Relaxed structures: SrGa2Te4

In SrGa2Te4, every Sr atom was replaced by Ca, Ba or Pb. Each began in the structure of SrGa2Te4, and the atoms and the lattice relaxed within its symmetry.

SrGa2Te4 (Cccm), relaxed in AM05 (SIESTA):
{"group": "Cccm", "cell": {"a": 6.737, "b": 11.686, "c": 11.743}, "sites": [["Ga", "8l", 0.0017, 0.2405, 0], ["Sr", "4b", 0, 0.5, 0.25], ["Te", "8k", 0.25, 0.25, 0.1759], ["Te", "8l", 0.2341, 0.4252, 0.5]]}

CaGa2Te4 (Cccm), relaxed in PBEsol (VASP):
{"group": "Cccm", "cell": {"a": 6.668, "b": 11.241, "c": 11.293}, "sites": [["Ca", "4b", 0, 0.5, 0.25], ["Ga", "8l", 0.0021, 0.2384, 0], ["Te", "8k", 0.25, 0.25, 0.1821], ["Te", "8l", 0.2313, 0.4313, 0.5]]}

CaGa2Te4 (Cccm), relaxed in AM05 (SIESTA):
{"group": "Cccm", "cell": {"a": 6.735, "b": 11.373, "c": 11.402}, "sites": [["Ca", "4b", 0, 0.5, 0.25], ["Ga", "8l", 0.0023, 0.2377, 0], ["Te", "8k", 0.25, 0.25, 0.1811], ["Te", "8l", 0.2293, 0.4296, 0.5]]}

BaGa2Te4 (Cccm), relaxed in AM05 (SIESTA):
{"group": "Cccm", "cell": {"a": 6.744, "b": 12.056, "c": 12.116}, "sites": [["Ba", "4b", 0, 0.5, 0.25], ["Ga", "8l", 0.001, 0.2434, 0], ["Te", "8k", 0.25, 0.25, 0.1702], ["Te", "8l", 0.2391, 0.4202, 0.5]]}

PbGa2Te4 (Cccm), relaxed in PBEsol (VASP):
{"group": "Cccm", "cell": {"a": 6.678, "b": 11.353, "c": 11.419}, "sites": [["Ga", "8l", 0.0017, 0.2407, 0], ["Pb", "4b", 0, 0.5, 0.25], ["Te", "8k", 0.25, 0.25, 0.1802], ["Te", "8l", 0.2356, 0.4299, 0.5]]}

PbGa2Te4 (Cccm), relaxed in AM05 (SIESTA):
{"group": "Cccm", "cell": {"a": 6.741, "b": 11.534, "c": 11.564}, "sites": [["Ga", "8l", 0.0018, 0.2402, 0], ["Pb", "4b", 0, 0.5, 0.25], ["Te", "8k", 0.25, 0.25, 0.1786], ["Te", "8l", 0.2341, 0.4277, 0.5]]}

BaGa2Te4 (Cccm), held on the lattice of SrGa2Te4, relaxed in r2SCAN (VASP):
{"group": "Cccm", "cell": {"a": 6.774, "b": 11.792, "c": 11.852}, "sites": [["Ba", "4b", 0, 0.5, 0.25], ["Ga", "8l", 0.0008, 0.2455, 0], ["Te", "8k", 0.25, 0.25, 0.1705], ["Te", "8l", 0.2456, 0.4208, 0.5]]}

BaGa2Te4 (Cccm), held on the lattice of SrGa2Te4, relaxed in PBEsol (VASP):
{"group": "Cccm", "cell": {"a": 6.672, "b": 11.54, "c": 11.618}, "sites": [["Ba", "4b", 0, 0.5, 0.25], ["Ga", "8l", 0.0003, 0.247, 0], ["Te", "8k", 0.25, 0.25, 0.1756], ["Te", "8l", 0.2487, 0.4266, 0.5]]}

BaGa2Te4 (Cccm), held on the lattice of SrGa2Te4, relaxed in AM05 (SIESTA):
{"group": "Cccm", "cell": {"a": 6.738, "b": 11.685, "c": 11.747}, "sites": [["Ba", "4b", 0, 0.5, 0.25], ["Ga", "8l", 0.0007, 0.2452, 0], ["Te", "8k", 0.25, 0.25, 0.1743], ["Te", "8l", 0.2448, 0.4247, 0.5]]}
